Crystal record: Al2TeSe (P-6m2)

This crystal was modelled from Ga2TeSe (P-6m2; itself made from GaSe by substitution) by replacing Ga by Al.

Our DFT code relaxed the cell in PBE+D3(BJ), with our DFT code's soft PAW datasets, plane waves to 420 eV, Gaussian smearing of 0.02 eV. That geometry also served for G0W0@PBE (VASP). A copy was also relaxed with the machine-learned potential PET-OMat-S+D3(BJ).

Computing times, on virtual CPUs of a shared Intel Xeon (Granite Rapids) server
Method | k-points | One run
PBE+D3(BJ) (our DFT code) | 7×7×2 | 45 s on 1 CPU
r2SCAN+D4 (our DFT code) | 7×7×2 | 27 s on 1 CPU
B3PW91 (PySCF) | 4×4×1 | not given
G0W0@PBE (VASP) | 3×3×1 | not given
PET-OMat-S+D3(BJ) | n/a | under 1 s on 1 CPU
One run is the wall time to compute the 8-atom cell from scratch, at fixed geometry with those k-points, plus any analysis of its bands, orbitals and charges, which differs between methods.

The G0W0@PBE k-mesh misses a band edge, which was reached by a step of 0.31 eV along the PBE+D3(BJ) bands. Spin-orbit coupling is left out of the properties listed below, though the crystal holds Te.

Band gap (eV): PBE+D3(BJ) gives 0.85, G0W0@PBE gives 1.57
Formation energy (eV/atom): PBE+D3(BJ) gives −0.440, PET-OMat-S+D3(BJ) gives −0.436
Volume per atom (Å³): PBE+D3(BJ) gives 27.50, PET-OMat-S+D3(BJ) gives 27.50
Bulk modulus (GPa): PBE+D3(BJ) gives 28, PET-OMat-S+D3(BJ) gives 28

In PBE+D3(BJ) the gap is indirect; the valence edge is mainly Se p and Te p. r2SCAN+D4 in our DFT code disagrees on the formation energy, giving −0.599 eV/atom.

At 0 K, PBE+D3(BJ) finds a vibration that is very soft or unstable, though PBE+D3(BJ) in the program GPAW finds no imaginary vibration at the zone centre.

The crystal is hexagonal (P-6m2). Its primitive cell in fractional coordinates:
a, b, c = 3.901, 3.901, 16.689 Å; α, β, γ = 90°, 90°, 120°
Al 0 0 0.9234
Al 0.3333 0.6667 0.4237
Al 0.3333 0.6667 0.5763
Al 0 0 0.0766
Se 0.3333 0.6667 0.8581
Se 0.3333 0.6667 0.1419
Te 0 0 0.3419
Te 0 0 0.6581